Trigonal ZrCrMo4N6 from first principles

ZrCrMo4N6 was modelled from NbWMo4N6 (P3m1; itself made from MoN by substitution) by replacing W by Cr, then replacing Nb by Zr.

How was it computed?
Structure relaxed by PBE in the program VASP. Relaxed separately: the machine-learned potential PET-OMat-S.

Computing times, on virtual CPUs of a shared server
Method | k-points | One run
PBE (VASP) | 13×13×2 | 3.6 min on 8 CPUs
PET-OMat-S | n/a | under 1 s on 1 CPU
One run is the wall time to compute the 12-atom cell from scratch, at fixed geometry with those k-points, plus any analysis of its bands, orbitals and charges, which differs between methods.

A machine-learned potential finds that this structure, once disturbed, distorts and gains at least 12 meV per atom. The density of states is a broadened average over interpolated bands, and can be 20% or more from the value at the Fermi level itself. The spins were started parallel, and another order may lie lower.

Where are the atoms?
The crystal is trigonal (P3m1). Its primitive cell in POSCAR format:
ZrCrMo4N6
1.0
1.4445 0 2.502
-2.8891 0 0
0 -16.8885 0
N Zr Mo Cr
6 1 4 1
Direct
0.6667 0.3333 0.087
0.3333 0.6667 0.2541
0.6667 0.3333 0.3985
0.3333 0.6667 0.5869
0.6667 0.3333 0.7535
0.3333 0.6667 0.92
0 0 0.4927
0 0 0.0034
0 0 0.1715
0 0 0.6682
0 0 0.8359
0 0 0.3284

What does the calculation predict?
Formation energy (eV/atom): PBE gives −0.545, PET-OMat-S gives −0.606
Spin moment per atom (μB): PBE gives 0.11
Volume per atom (Å³): PBE gives 10.17, PET-OMat-S gives 10.19
Bulk modulus (GPa): PET-OMat-S gives 288
Density of states within 0.4 eV of E_F (states/eV per atom): PBE gives 0.50

It has no band gap in PBE, and the states at the Fermi level are mainly Mo d and Cr d.

What is known of its stability?
At 0 K, PET-OMat-S finds it unstable, with imaginary vibration in a supercell of 48 atoms (down to 149i cm⁻¹).